Computed properties of Ge5STe4 (R-3m)

Ge5STe4 was derived from Pb5STe4 (R-3m) by replacing Pb by Ge.

How was it computed?
r2SCAN: meta-GGA DFT (our DFT code), gave the structure
HSE06: hybrid DFT (our DFT code), at the r2SCAN geometry
PBEsol: plane-wave DFT (our DFT code), relaxed for itself

Computing times, on virtual CPUs of a shared AMD EPYC server
Method | k-points | One run
r2SCAN (our DFT code) | 7×7×7 | 95 s on 1 CPU
r2SCAN (VASP) | 7×7×7 | not given
PBEsol (our DFT code) | 7×7×7 | 72 s on 1 CPU
HSE06 (our DFT code) | 4×4×4 | 94 s on 2 CPUs
One run is the wall time to compute the 10-atom cell from scratch, at fixed geometry with those k-points, plus any analysis of its bands, orbitals and charges, which differs between methods.

A machine-learned potential finds that this structure, once disturbed, distorts and gains at least 31 meV per atom. Spin-orbit coupling is left out of the properties listed below, though the crystal holds Te. The formation energy's elemental references include the S8 molecule.

Where are the atoms?
The crystal is trigonal (R-3m). Its primitive cell in extended XYZ format, in Å:
10
Lattice="-4.1504 0 0 2.0752 -3.5943 0 2.0752 1.1981 16.8516" pbc="T T T"
S 2.075 -1.198 8.426
Te 0 0 5.26
Te 0 -2.396 11.592
Te 0 0 15.102
Te 0 -2.396 1.75
Ge 0 0 0
Ge 0 0 9.836
Ge 0 -2.396 7.015
Ge -2.075 -1.198 3.505
Ge 2.075 -1.198 13.346

What is known of its stability?
The polar vibrations of monochalcogenides of Ge, Sn or Pb are sensitive to the pseudopotential, the basis and, with a narrow gap or none, the k-mesh. Under one functional, two programs can differ on them by tens of cm⁻¹, and even on whether the cell is stable, so a difference between methods needn't come from the functional. At 0 K, PBEsol finds it unstable, with imaginary vibration at the zone centre (down to 100i cm⁻¹).

What does the calculation predict?
Property | Method and value
Band gap (eV) | r2SCAN gives 0.13, HSE06 gives 0.45, PBEsol gives 0.10
Formation energy (eV/atom) | r2SCAN gives −0.007, PBEsol gives −0.112
Volume per atom (Å³) | r2SCAN gives 25.14, PBEsol gives 24.27
Bulk modulus (GPa) | PBEsol gives 59
Shear modulus (GPa) | PBEsol gives 46
Debye temperature from elasticity (K) | PBEsol gives 308

The r2SCAN gap is so narrow that the bands may be crossed or inverted.